Relaxed structures: Si3CGe2

In Si3CGe2, one C atom in 4 was replaced by B or Sn. All runs used one cell of 24 atoms, in which the atoms and the lattice relaxed.

Si3CGe2 (C2221), relaxed in r2SCAN+rVV10 (our DFT code):
{"group": "C222_1", "cell": {"a": 5.174, "b": 15.137, "c": 5.113}, "sites": [["C", "4b", 0, 0.072, 0.25], ["Ge", "4b", 0, 0.2449, 0.75], ["Ge", "4b", 0, 0.4161, 0.25], ["Si", "4a", 0.1985, 0, 0], ["Si", "8c", 0.2134, 0.1547, 0.4455]]}

Si3CGe2 (C2221), relaxed in r2SCANh (our DFT code):
{"group": "C222_1", "cell": {"a": 5.17, "b": 15.164, "c": 5.108}, "sites": [["C", "4b", 0, 0.0722, 0.25], ["Ge", "4b", 0, 0.245, 0.75], ["Ge", "4b", 0, 0.4162, 0.25], ["Si", "4a", 0.1983, 0, 0], ["Si", "8c", 0.2136, 0.1548, 0.4458]]}

Si3CGe2 (C2221), relaxed in HSE06 (our DFT code):
{"group": "C222_1", "cell": {"a": 5.179, "b": 15.173, "c": 5.112}, "sites": [["C", "4b", 0, 0.0719, 0.25], ["Ge", "4b", 0, 0.2447, 0.75], ["Ge", "4b", 0, 0.4159, 0.25], ["Si", "4a", 0.1974, 0, 0], ["Si", "8c", 0.2128, 0.1545, 0.4438]]}

Si3CGe2 (C2221), relaxed in LDA (CP2K):
{"group": "C222_1", "cell": {"a": 5.13, "b": 14.984, "c": 5.068}, "sites": [["C", "4b", 0, 0.0717, 0.25], ["Ge", "4b", 0, 0.2446, 0.75], ["Ge", "4b", 0, 0.4159, 0.25], ["Si", "4a", 0.1981, 0, 0], ["Si", "8c", 0.2131, 0.1548, 0.4442]]}

B substituting for C in Si3CGe2 (C2221), 1 in 4, relaxed in r2SCAN (our DFT code):
24
Lattice="5.1734 -0.0093 -5.1524 -5.1823 0.0089 -5.1614 -2.6023 7.6788 -0.002" pbc="T T T"
B -0.014 1.109 -9.034
Ge -2.625 3.953 -9.041
Si 1.124 2.394 -7.975
Si -3.621 7.646 -7.677
Si -1.494 5.308 -7.456
Ge -2.591 1.252 -6.454
Ge 2.581 1.297 -6.445
Ge -0.004 3.775 -6.435
C -2.603 6.53 -6.404
Si -3.7 5.272 -5.402
Si 1.443 5.342 -5.423
Si -6.764 7.648 -5.21
Si 1.025 0.006 -5.147
Si -1.123 2.352 -4.891
Si 4.023 2.403 -4.895
C -0.005 1.117 -3.869
Ge -2.57 3.904 -3.861
Ge -5.193 6.397 -3.891
Ge -0.014 6.433 -3.858
Si 1.112 2.36 -2.844
Si -1.036 0.007 -2.587
Si -1.481 5.311 -2.341
Ge -0.026 3.776 -1.304
C -2.602 6.538 -1.342

B substituting for C in Si3CGe2 (C2221), 1 in 4, relaxed in PBEsol (our DFT code):
24
Lattice="5.1558 -0.01 -5.1362 -5.1699 0.0099 -5.1503 -2.5961 7.6664 -0.0035" pbc="T T T"
B -0.019 1.092 -9.011
Ge -2.627 3.965 -9.021
Si 1.112 2.384 -7.976
Si -3.606 7.632 -7.655
Si -1.503 5.304 -7.419
Ge -2.587 1.259 -6.439
Ge 2.569 1.306 -6.427
Ge -0.007 3.757 -6.422
C -2.598 6.533 -6.383
Si -3.683 5.266 -5.402
Si 1.437 5.342 -5.429
Si -6.757 7.634 -5.204
Si 1.016 0.007 -5.132
Si -1.115 2.338 -4.864
Si 4.011 2.393 -4.856
C -0.007 1.101 -3.858
Ge -2.559 3.907 -3.852
Ge -5.183 6.379 -3.884
Ge -0.013 6.42 -3.847
Si 1.101 2.349 -2.851
Si -1.031 0.008 -2.58
Si -1.482 5.309 -2.321
Ge -0.03 3.759 -1.297
C -2.597 6.542 -1.346

B substituting for C in Si3CGe2 (C2221), 1 in 4, relaxed in r2SCAN+rVV10 (our DFT code):
24
Lattice="5.1609 -0.0086 -5.1382 -5.1736 0.008 -5.151 -2.5958 7.6655 -0.0028" pbc="T T T"
B -0.017 1.106 -9.012
Ge -2.623 3.95 -9.02
Si 1.119 2.388 -7.959
Si -3.615 7.631 -7.66
Si -1.494 5.298 -7.436
Ge -2.588 1.254 -6.439
Ge 2.573 1.297 -6.428
Ge -0.005 3.767 -6.419
C -2.599 6.521 -6.388
Si -3.693 5.262 -5.392
Si 1.439 5.335 -5.412
Si -6.751 7.634 -5.201
Si 1.021 0.006 -5.135
Si -1.121 2.346 -4.878
Si 4.013 2.398 -4.879
C -0.007 1.113 -3.86
Ge -2.565 3.899 -3.852
Ge -5.182 6.384 -3.883
Ge -0.014 6.421 -3.848
Si 1.109 2.355 -2.839
Si -1.036 0.006 -2.581
Si -1.478 5.302 -2.335
Ge -0.025 3.769 -1.301
C -2.596 6.53 -1.34

B substituting for C in Si3CGe2 (C2221), 1 in 4, relaxed in HSE06 (our DFT code):
24
Lattice="5.1711 -0.0014 -5.1296 -5.1827 0.0038 -5.1411 -2.5922 7.6936 -0.0047" pbc="T T T"
B -0.014 1.111 -8.989
Ge -2.623 3.969 -9.005
Si 1.122 2.404 -7.957
Si -3.606 7.656 -7.649
Si -1.491 5.325 -7.415
Ge -2.595 1.255 -6.426
Ge 2.579 1.311 -6.416
Ge 0.002 3.78 -6.403
C -2.596 6.547 -6.374
Si -3.69 5.285 -5.392
Si 1.45 5.366 -5.412
Si -6.76 7.655 -5.198
Si 1.019 0.01 -5.127
Si -1.118 2.35 -4.864
Si 4.029 2.413 -4.867
C -0.005 1.118 -3.852
Ge -5.185 6.404 -3.875
Ge -2.57 3.911 -3.845
Ge -0.006 6.449 -3.839
Si 1.114 2.36 -2.844
Si -1.033 0.008 -2.577
Si -1.478 5.326 -2.332
Ge -0.018 3.784 -1.301
C -2.596 6.552 -1.34

B substituting for C in Si3CGe2 (C2221), 1 in 4, relaxed in LDA (CP2K):
24
Lattice="5.1034 -0.0081 -5.0814 -5.1245 0.0082 -5.1027 -2.5689 7.6075 -0.0054" pbc="T T T"
B -0.023 1.096 -8.92
Ge -2.603 3.928 -8.934
Si 1.099 2.368 -7.886
Si -3.58 7.571 -7.585
Si -1.487 5.257 -7.355
Ge -2.566 1.247 -6.375
Ge 2.54 1.291 -6.361
Ge -0.009 3.737 -6.355
C -2.577 6.476 -6.324
Si 1.419 5.296 -5.363
Si -3.656 5.22 -5.346
Si -6.691 7.574 -5.154
Si 1.005 0.006 -5.082
Si -1.113 2.326 -4.821
Si 3.969 2.377 -4.818
C -0.01 1.099 -3.82
Ge -2.541 3.876 -3.812
Ge -5.132 6.334 -3.849
Ge -0.016 6.374 -3.808
Si 1.095 2.334 -2.817
Si -1.026 0.006 -2.554
Si -1.466 5.263 -2.307
Ge -0.028 3.739 -1.287
C -2.57 6.487 -1.33

Sn substituting for C in Si3CGe2 (C2221), 1 in 4, relaxed in r2SCAN (our DFT code):
24
Lattice="5.2997 -0.0012 -5.299 -5.2916 0.0039 -5.2907 -2.6515 7.84 0.0001" pbc="T T T"
Sn 0.011 1.154 -9.272
Si 1.392 2.711 -7.97
Si -1.535 5.412 -7.631
Si -3.806 7.59 -7.622
Ge -2.637 1.261 -6.628
Ge 2.645 1.295 -6.609
Ge -0.011 3.928 -6.535
C -2.641 6.566 -6.434
Si 1.454 5.538 -5.575
Si -6.747 7.567 -5.598
Si -3.747 5.282 -5.46
Si 1.052 0.021 -5.246
Si 3.887 2.746 -5.228
Si -1.123 2.373 -5.045
C -0.003 1.153 -3.976
Ge -2.51 3.954 -3.994
Ge 2.502 4.134 -3.96
Ge -5.285 6.463 -3.986
Ge 0.008 6.625 -3.958
Si 1.129 2.415 -2.921
Si -1.057 0.003 -2.696
Si -1.463 5.406 -2.534
C -2.649 6.593 -1.51
Ge 0 3.916 -1.399

Sn substituting for C in Si3CGe2 (C2221), 1 in 4, relaxed in PBEsol (our DFT code):
24
Lattice="5.2872 -0.0013 -5.2931 -5.2803 0.0066 -5.286 -2.6477 7.7996 -0.0023" pbc="T T T"
Sn 0.007 1.128 -9.268
Si 1.385 2.697 -7.97
Si -1.544 5.398 -7.603
Si -3.792 7.541 -7.592
Ge -2.636 1.277 -6.629
Ge 2.639 1.281 -6.601
Ge -0.015 3.904 -6.526
C -2.627 6.543 -6.405
Si 1.454 5.534 -5.598
Si -6.734 7.513 -5.617
Si -3.731 5.252 -5.461
Si 1.045 0.022 -5.236
Si 3.868 2.74 -5.205
Si -1.11 2.346 -5.034
C -0.003 1.136 -3.972
Ge -2.493 3.93 -3.997
Ge 2.476 4.144 -3.95
Ge -5.281 6.421 -3.981
Ge 0.019 6.6 -3.955
Si 1.113 2.398 -2.935
Si -1.048 0.005 -2.699
Si -1.461 5.384 -2.53
C -2.651 6.566 -1.533
Ge -0.002 3.89 -1.397

Sn substituting for C in Si3CGe2 (C2221), 1 in 4, relaxed in r2SCAN+rVV10 (our DFT code):
24
Lattice="5.2869 -0.002 -5.2889 -5.2789 0.0045 -5.2808 -2.6462 7.82 0.0002" pbc="T T T"
Sn 0.014 1.148 -9.254
Si 1.39 2.706 -7.955
Si -1.534 5.4 -7.615
Si -3.797 7.571 -7.604
Ge -2.632 1.264 -6.617
Ge 2.639 1.289 -6.596
Ge -0.014 3.916 -6.523
C -2.635 6.55 -6.417
Si 1.449 5.526 -5.569
Si -6.731 7.546 -5.591
Si -3.74 5.266 -5.449
Si 1.05 0.02 -5.236
Si 3.876 2.738 -5.213
Si -1.12 2.364 -5.035
C -0.004 1.148 -3.969
Ge -2.501 3.944 -3.988
Ge 2.492 4.128 -3.951
Ge -5.275 6.445 -3.977
Ge 0.01 6.61 -3.951
Si 1.124 2.409 -2.917
Si -1.055 0.003 -2.692
Si -1.458 5.392 -2.53
C -2.644 6.576 -1.512
Ge -0.001 3.903 -1.395

Sn substituting for C in Si3CGe2 (C2221), 1 in 4, relaxed in r2SCANh (our DFT code):
24
Lattice="5.2931 0.0002 -5.2775 -5.2858 0.0005 -5.27 -2.6449 7.8422 0.0013" pbc="T T T"
Sn 0.026 1.162 -9.229
Si 1.399 2.715 -7.94
Si -1.532 5.408 -7.608
Si -3.796 7.599 -7.602
Ge -2.636 1.252 -6.602
Ge 2.643 1.301 -6.578
Ge -0.012 3.925 -6.513
C -2.636 6.567 -6.414
Si -6.736 7.568 -5.57
Si 1.446 5.533 -5.55
Si -3.741 5.283 -5.441
Si 1.05 0.018 -5.228
Si 3.887 2.742 -5.2
Si -1.125 2.373 -5.026
C -0.005 1.152 -3.96
Ge -2.501 3.96 -3.977
Ge -5.274 6.462 -3.969
Ge 2.498 4.129 -3.945
Ge 0.008 6.627 -3.938
Si 1.127 2.416 -2.909
Si -1.06 0.001 -2.683
Si -1.459 5.41 -2.521
C -2.647 6.593 -1.494
Ge -0.001 3.917 -1.391

Sn substituting for C in Si3CGe2 (C2221), 1 in 4, relaxed in HSE06 (our DFT code):
24
Lattice="5.3033 0.0004 -5.2823 -5.2953 0.0005 -5.2742 -2.6496 7.8505 0.0013" pbc="T T T"
Sn 0.027 1.157 -9.237
Si 1.403 2.717 -7.954
Si -1.541 5.418 -7.607
Si -3.796 7.603 -7.603
Ge -2.64 1.253 -6.611
Ge 2.65 1.306 -6.581
Ge -0.011 3.927 -6.52
C -2.637 6.577 -6.414
Si 1.452 5.547 -5.565
Si -6.751 7.573 -5.58
Si -3.742 5.29 -5.449
Si 1.049 0.019 -5.231
Si 3.895 2.746 -5.194
Si -1.122 2.37 -5.026
C -0.006 1.149 -3.964
Ge -2.5 3.965 -3.982
Ge -5.285 6.466 -3.973
Ge 2.495 4.142 -3.948
Ge 0.011 6.635 -3.94
Si 1.124 2.415 -2.92
Si -1.059 0.001 -2.686
Si -1.464 5.42 -2.518
C -2.654 6.602 -1.499
Ge -0.002 3.919 -1.391

Sn substituting for C in Si3CGe2 (C2221), 1 in 4, relaxed in LDA (CP2K):
24
Lattice="5.2398 -0.0009 -5.2412 -5.2294 0.0049 -5.2306 -2.6216 7.732 -0.0004" pbc="T T T"
Sn 0.011 1.129 -9.167
Si 1.375 2.67 -7.89
Si -1.519 5.343 -7.536
Si -3.76 7.487 -7.532
Ge -2.607 1.256 -6.556
Ge 2.617 1.273 -6.535
Ge -0.009 3.869 -6.464
C -2.607 6.483 -6.356
Si 1.441 5.471 -5.529
Si -6.669 7.465 -5.537
Si -3.7 5.207 -5.405
Si 1.037 0.02 -5.189
Si 3.843 2.708 -5.159
Si -1.105 2.336 -4.985
Ge -2.478 3.9 -3.951
C -0.002 1.131 -3.932
Ge 2.469 4.091 -3.916
Ge -5.223 6.37 -3.938
Ge 0.011 6.534 -3.917
Si 1.112 2.381 -2.898
Si -1.039 0.005 -2.666
Si -1.446 5.332 -2.502
C -2.619 6.507 -1.499
Ge -0.002 3.856 -1.383
